Monoclinic Cu4In2SnSb from first principles

This crystal was modelled from Cu2InSn (P21/m) by relaxing it anew from a structure of space group Pmc21, then replacing 50% of the Sn by Sb in an ordered pattern.

How was it computed?
We optimised the atoms and lattice with plane-wave PBEsol, keeping the symmetry. For comparison we relaxed it with the hybrid HSE06 and the hybrid HSEsol+SOC.

Computing times, on virtual CPUs of a shared AMD EPYC server
Method | k-points | One run
PBEsol | 10×8×6 | 2.7 min on 1 CPU
r2SCAN | 10×8×6 | 2.3 min on 1 CPU
HSE06 | 8×7×5 | 86 s on 8 CPUs
HSEsol+SOC | 8×7×5 | 6.6 min on 16 CPUs
One run is the wall time to compute the 8-atom cell from scratch, at fixed geometry with those k-points, plus any analysis of its bands, orbitals and charges, which differs between methods.

HSE06 tends to make a metal's bands too wide and its moments too large, so a GGA is often nearer to measurement. HSEsol+SOC tends to make a metal's bands too wide and its moments too large, so a GGA is often nearer to measurement. HSEsol is HSE06's screened hybrid on PBEsol in place of PBE. The density of states is a broadened average over interpolated bands, and can be 20% or more from the value at the Fermi level itself.

Where are the atoms?
data_Cu4In2SnSb
_symmetry_space_group_name_H-M 'Pm'
_symmetry_Int_Tables_number 6
_cell_length_a 5.216
_cell_length_b 4.063
_cell_length_c 6.637
_cell_angle_alpha 90
_cell_angle_beta 90.19
_cell_angle_gamma 90
loop_
_atom_site_label
_atom_site_fract_x
_atom_site_fract_y
_atom_site_fract_z
Cu1 0.1143 0 0.9995
Cu2 0.885 0 0.5057
Cu3 0.3765 0.5 0.0612
Cu4 0.6195 0.5 0.5582
In1 0.3773 0 0.3565
In2 0.6241 0 0.8644
Sb1 0.1371 0.5 0.6935
Sn1 0.8661 0.5 0.1954

What does the calculation predict?
Property | Method and value
Formation energy (eV/atom) | PBEsol gives 0.026, HSE06 gives 0.009
Volume per atom (Å³) | PBEsol gives 17.58, HSE06 gives 18.36, HSEsol+SOC gives 17.61
Bulk modulus (GPa) | PBEsol gives 89
Density of states within 0.4 eV of E_F (states/eV per atom) | PBEsol gives 0.34, HSE06 gives 0.28, HSEsol+SOC gives 0.27

It has no band gap in PBEsol. It has none in HSE06 or HSEsol+SOC either.

What is known of its stability?
At 0 K, PBEsol finds no imaginary vibration at the zone centre. In PBEsol it is unstable against its elements.